Relaxed structures: Hf5MoC4

Hydrostatic pressure was applied to Hf5MoC4. The atoms and the lattice relaxed at each pressure.

Hf5MoC4 (P-3m1), at 2 GPa, relaxed in PBEsol (VASP):
{"group": "P-3m1", "cell": {"a": 3.213, "c": 15.883}, "sites": [["C", "2d", "1/3", "2/3", 0.0867], ["C", "2d", "1/3", "2/3", 0.4216], ["Hf", "1a", 0, 0, 0], ["Hf", "2d", "1/3", "2/3", 0.6492], ["Hf", "2d", "1/3", "2/3", 0.8407], ["Mo", "1b", 0, 0, 0.5]]}

Hf5MoC4 (P-3m1), at 4 GPa, relaxed in PBEsol (VASP):
{"group": "P-3m1", "cell": {"a": 3.201, "c": 15.812}, "sites": [["C", "2d", "1/3", "2/3", 0.0869], ["C", "2d", "1/3", "2/3", 0.4214], ["Hf", "1a", 0, 0, 0], ["Hf", "2d", "1/3", "2/3", 0.65], ["Hf", "2d", "1/3", "2/3", 0.8401], ["Mo", "1b", 0, 0, 0.5]]}

Hf5MoC4 (P-3m1), at 6 GPa, relaxed in PBEsol (VASP):
{"group": "P-3m1", "cell": {"a": 3.19, "c": 15.747}, "sites": [["C", "2d", "1/3", "2/3", 0.087], ["C", "2d", "1/3", "2/3", 0.4213], ["Hf", "1a", 0, 0, 0], ["Hf", "2d", "1/3", "2/3", 0.6506], ["Hf", "2d", "1/3", "2/3", 0.8396], ["Mo", "1b", 0, 0, 0.5]]}

Hf5MoC4 (P-3m1), at 8 GPa, relaxed in PBEsol (VASP):
{"group": "P-3m1", "cell": {"a": 3.179, "c": 15.686}, "sites": [["C", "2d", "1/3", "2/3", 0.0872], ["C", "2d", "1/3", "2/3", 0.4211], ["Hf", "1a", 0, 0, 0], ["Hf", "2d", "1/3", "2/3", 0.6513], ["Hf", "2d", "1/3", "2/3", 0.8391], ["Mo", "1b", 0, 0, 0.5]]}
